Computed properties of Ge4SSe3 (P4/mmm)

Ge4SSe3 was derived from Pb4SSe3 (P4/mmm) by replacing Pb by Ge.

Structure relaxed by PBEsol in the program VASP. Relaxed separately: the machine-learned potential PET-OMAD-S, r2SCAN (GPAW) and LDA (GPAW).

Computing times, on virtual CPUs of a shared server
Method | k-points | One run
PBEsol (VASP) | 7×7×3 | not given
LDA (GPAW) | 7×7×3 | 45 s on 2 CPUs
r2SCAN (GPAW) | 7×7×3 | 2.6 min on 2 CPUs
HSE06 (VASP) | 4×4×2 | not given
PET-OMAD-S | n/a | under 1 s on 1 CPU
One run is the wall time to compute the 8-atom cell from scratch, at fixed geometry with those k-points, plus any analysis of its bands, orbitals and charges, which differs between methods.

A machine-learned potential finds that this structure, once disturbed, distorts and gains at least 27 meV per atom. The formation energy's elemental references include the S8 molecule.

{"space_group": "P4/mmm (No. 123)", "abc_angstrom": [3.9, 3.9, 11.004], "angles": [90, 90, 90], "sites": [["S", "1b", 0, 0, 0.5], ["Se", "2h", 0.5, 0.5, 0.2514], ["Se", "1a", 0, 0, 0], ["Ge", "2g", 0, 0, 0.2565], ["Ge", "1c", 0.5, 0.5, 0], ["Ge", "1d", 0.5, 0.5, 0.5]]}

Property | PBEsol | PET-OMAD-S | r2SCAN | LDA
Formation energy (eV/atom) | −0.239 | −0.244 | n/a | −0.269
Volume per atom (Å³) | 20.92 | 20.90 | 21.43 | 20.34
Bulk modulus (GPa) | 68 | 64 | n/a | n/a
Shear modulus (GPa) | 50 | 32 | n/a | n/a
Debye temperature from elasticity (K) | 360 | 287 | n/a | n/a
Highest TO phonon at Γ (cm⁻¹) | 193 | 187 | 196 | 199

It has no band gap in PBEsol.

The polar vibrations of monochalcogenides of Ge, Sn or Pb are sensitive to the pseudopotential, the basis and, with a narrow gap or none, the k-mesh. Under one functional, two programs can differ on them by tens of cm⁻¹, and even on whether the cell is stable, so a difference between methods needn't come from the functional. At 0 K, PBEsol finds it unstable, with imaginary vibration at the zone centre (down to 99i cm⁻¹).